Relaxed structures: PdNi5

Films of PdNi5 with (11-20) faces were cut to different thicknesses. Each has the bulk's composition, and bare surfaces. The in-plane lattice was held at the bulk's, and all atoms relaxed.

PdNi5 (P-6m2), spin-polarized, relaxed in r2SCAN:
{"group": "P-6m2", "cell": {"a": 2.551, "c": 12.215}, "sites": [["Ni", "1c", "1/3", "2/3", 0], ["Ni", "2h", "1/3", "2/3", 0.3187], ["Ni", "2i", "2/3", "1/3", 0.1603], ["Pd", "1f", "2/3", "1/3", 0.5]]}

PdNi5 (P-6m2), spin-polarized, relaxed in PBEsol:
{"group": "P-6m2", "cell": {"a": 2.533, "c": 12.18}, "sites": [["Ni", "1c", "1/3", "2/3", 0], ["Ni", "2h", "1/3", "2/3", 0.3203], ["Ni", "2i", "2/3", "1/3", 0.1607], ["Pd", "1f", "2/3", "1/3", 0.5]]}

The (11-20) surface of PdNi5 (P-6m2), 3.8 Å film, spin-polarized, relaxed in r2SCAN:
18
Lattice="12.2159 0 0 0 4.4185 0 0 0 15.5337" pbc="T T F"
Pd 6.108 3.69 6.335
Ni 0 0.708 6.648
Ni 3.956 0.675 6.646
Ni 8.26 0.675 6.646
Ni 1.981 3.744 6.65
Ni 10.235 3.744 6.65
Pd 6.108 1.489 7.767
Ni 2.013 1.565 7.767
Ni 10.203 1.565 7.767
Ni 0 2.878 7.767
Ni 3.99 2.899 7.767
Ni 8.226 2.899 7.767
Ni 0 0.708 8.885
Ni 3.956 0.675 8.887
Ni 8.26 0.675 8.887
Ni 1.981 3.744 8.884
Ni 10.235 3.744 8.884
Pd 6.108 3.69 9.198

The (11-20) surface of PdNi5 (P-6m2), 3.8 Å film, spin-polarized, relaxed in PBEsol:
18
Lattice="12.1799 0 0 0 4.3866 0 0 0 15.5337" pbc="T T F"
Pd 6.09 3.657 6.36
Ni 3.948 0.679 6.644
Ni 8.232 0.679 6.644
Ni 0 0.696 6.651
Ni 1.984 3.717 6.652
Ni 10.196 3.717 6.652
Pd 6.09 1.468 7.767
Ni 2 1.551 7.767
Ni 10.18 1.551 7.767
Ni 0 2.864 7.767
Ni 3.991 2.88 7.767
Ni 8.189 2.88 7.767
Ni 0 0.696 8.882
Ni 3.948 0.679 8.889
Ni 8.232 0.679 8.889
Ni 1.984 3.717 8.882
Ni 10.196 3.717 8.882
Pd 6.09 3.657 9.174

The (11-20) surface of PdNi5 (P-6m2), 5.1 Å film, spin-polarized, relaxed in r2SCAN:
24
Lattice="12.2159 0 0 0 4.4185 0 0 0 16.8005" pbc="T T F"
Pd 6.108 3.677 6.252
Ni 0 0.711 6.706
Ni 3.963 0.677 6.713
Ni 8.253 0.677 6.713
Ni 1.985 3.739 6.712
Ni 10.231 3.739 6.712
Ni 2.013 1.544 7.748
Pd 6.108 1.473 7.695
Ni 10.203 1.544 7.748
Ni 4 2.911 7.701
Ni 8.216 2.911 7.701
Ni 0 2.906 7.768
Ni 0 0.696 9.033
Ni 4 0.702 9.1
Ni 8.216 0.702 9.1
Pd 6.108 3.682 9.105
Ni 2.013 3.753 9.052
Ni 10.203 3.753 9.052
Ni 1.985 1.53 10.088
Ni 10.231 1.53 10.088
Ni 0 2.92 10.094
Ni 3.963 2.887 10.088
Ni 8.253 2.887 10.088
Pd 6.108 1.467 10.549

The (11-20) surface of PdNi5 (P-6m2), 5.1 Å film, spin-polarized, relaxed in PBEsol:
24
Lattice="12.1799 0 0 0 4.3866 0 0 0 16.8005" pbc="T T F"
Pd 6.09 3.651 6.276
Ni 0 0.698 6.71
Ni 3.943 0.666 6.716
Ni 8.237 0.666 6.716
Ni 1.97 3.718 6.702
Ni 10.21 3.718 6.702
Pd 6.09 1.462 7.703
Ni 3.986 2.897 7.709
Ni 8.194 2.897 7.709
Ni 2.001 1.532 7.764
Ni 10.178 1.532 7.764
Ni 0 2.882 7.761
Ni 0 0.689 9.04
Ni 2.001 3.725 9.037
Ni 10.178 3.725 9.037
Ni 3.986 0.704 9.091
Ni 8.194 0.704 9.091
Pd 6.09 3.656 9.097
Ni 1.97 1.525 10.099
Ni 10.21 1.525 10.099
Ni 0 2.891 10.091
Ni 3.943 2.86 10.085
Ni 8.237 2.86 10.085
Pd 6.09 1.457 10.524

The (11-20) surface of PdNi5 (P-6m2), 6.3 Å film, spin-polarized, relaxed in r2SCAN:
30
Lattice="12.2159 0 0 0 4.4185 0 0 0 18.0673" pbc="T T F"
Pd 6.108 3.734 6.216
Ni 3.95 0.629 6.68
Ni 8.266 0.629 6.68
Ni 0 0.676 6.702
Ni 1.959 3.754 6.701
Ni 10.257 3.754 6.701
Pd 6.108 1.52 7.605
Ni 1.999 1.523 7.771
Ni 10.217 1.523 7.771
Ni 0 2.886 7.788
Ni 3.965 2.92 7.759
Ni 8.25 2.92 7.759
Ni 0 0.732 9.034
Ni 3.963 0.777 9.034
Ni 8.253 0.777 9.034
Ni 2.017 3.668 9.034
Pd 6.108 3.72 9.034
Ni 10.199 3.668 9.034
Ni 1.999 1.523 10.296
Ni 10.217 1.523 10.296
Ni 0 2.886 10.28
Ni 3.965 2.92 10.309
Ni 8.25 2.92 10.309
Pd 6.108 1.52 10.462
Ni 3.95 0.629 11.387
Ni 8.266 0.629 11.387
Ni 0 0.676 11.365
Ni 1.959 3.754 11.366
Ni 10.257 3.754 11.366
Pd 6.108 3.734 11.851

The (11-20) surface of PdNi5 (P-6m2), 6.3 Å film, spin-polarized, relaxed in PBEsol:
30
Lattice="12.1799 0 0 0 4.3866 0 0 0 18.0673" pbc="T T F"
Pd 6.09 3.676 6.256
Ni 0 0.685 6.721
Ni 3.927 0.662 6.697
Ni 8.253 0.662 6.697
Ni 1.967 3.704 6.716
Ni 10.213 3.704 6.716
Pd 6.09 1.483 7.618
Ni 3.976 2.9 7.749
Ni 8.204 2.9 7.749
Ni 1.991 1.513 7.778
Ni 10.189 1.513 7.778
Ni 0 2.885 7.795
Ni 0 0.724 9.034
Ni 3.959 0.758 9.034
Ni 8.221 0.758 9.034
Ni 2.007 3.656 9.034
Pd 6.09 3.673 9.034
Ni 10.173 3.656 9.034
Ni 1.991 1.513 10.289
Ni 10.189 1.513 10.289
Ni 0 2.885 10.272
Ni 3.976 2.9 10.318
Ni 8.204 2.9 10.318
Pd 6.09 1.483 10.449
Ni 0 0.685 11.346
Ni 3.927 0.662 11.37
Ni 8.253 0.662 11.37
Ni 1.967 3.704 11.351
Ni 10.213 3.704 11.351
Pd 6.09 3.676 11.811

The (11-20) surface of PdNi5 (P-6m2), 7.6 Å film, spin-polarized, relaxed in r2SCAN:
36
Lattice="12.2159 0 0 0 4.4185 0 0 0 19.3342" pbc="T T F"
Pd 6.108 3.74 6.158
Ni 3.952 0.632 6.694
Ni 8.264 0.632 6.694
Ni 0 0.675 6.74
Ni 1.963 3.737 6.736
Ni 10.253 3.737 6.736
Pd 6.108 1.53 7.56
Ni 2.002 1.521 7.794
Ni 10.214 1.521 7.794
Ni 0 2.881 7.824
Ni 3.961 2.907 7.781
Ni 8.255 2.907 7.781
Pd 6.108 3.723 8.947
Ni 3.968 0.764 9.038
Ni 8.248 0.764 9.038
Ni 0 0.721 9.055
Ni 2.004 3.688 9.053
Ni 10.212 3.688 9.053
Ni 2.004 1.479 10.281
Ni 10.212 1.479 10.281
Ni 0 2.93 10.279
Ni 3.968 2.973 10.296
Ni 8.248 2.973 10.296
Pd 6.108 1.513 10.387
Ni 0 0.671 11.511
Ni 2.002 3.73 11.541
Ni 10.214 3.73 11.541
Ni 3.961 0.698 11.553
Ni 8.255 0.698 11.553
Pd 6.108 3.739 11.774
Ni 1.963 1.528 12.598
Ni 10.253 1.528 12.598
Ni 3.952 2.841 12.64
Ni 8.264 2.841 12.64
Ni 0 2.884 12.594
Pd 6.108 1.531 13.177

The (11-20) surface of PdNi5 (P-6m2), 7.6 Å film, spin-polarized, relaxed in PBEsol:
36
Lattice="12.1799 0 0 0 4.3866 0 0 0 19.3342" pbc="T T F"
Pd 6.09 3.687 6.207
Ni 3.923 0.645 6.719
Ni 8.257 0.645 6.719
Ni 1.959 3.704 6.748
Ni 10.22 3.704 6.748
Ni 0 0.676 6.762
Pd 6.09 1.496 7.577
Ni 1.994 1.515 7.816
Ni 10.186 1.515 7.816
Ni 0 2.87 7.836
Ni 3.966 2.885 7.771
Ni 8.214 2.885 7.771
Pd 6.09 3.683 8.959
Ni 0 0.719 9.067
Ni 3.966 0.75 9.059
Ni 8.214 0.75 9.059
Ni 1.997 3.675 9.059
Ni 10.183 3.675 9.059
Ni 1.997 1.482 10.275
Ni 10.183 1.482 10.275
Ni 0 2.912 10.267
Ni 3.966 2.943 10.275
Ni 8.214 2.943 10.275
Pd 6.09 1.49 10.375
Ni 0 0.676 11.498
Ni 1.994 3.708 11.518
Ni 10.186 3.708 11.518
Ni 3.966 0.692 11.563
Ni 8.214 0.692 11.563
Pd 6.09 3.689 11.757
Ni 1.959 1.511 12.587
Ni 10.22 1.511 12.587
Ni 3.923 2.838 12.615
Ni 8.257 2.838 12.615
Ni 0 2.87 12.572
Pd 6.09 1.494 13.127
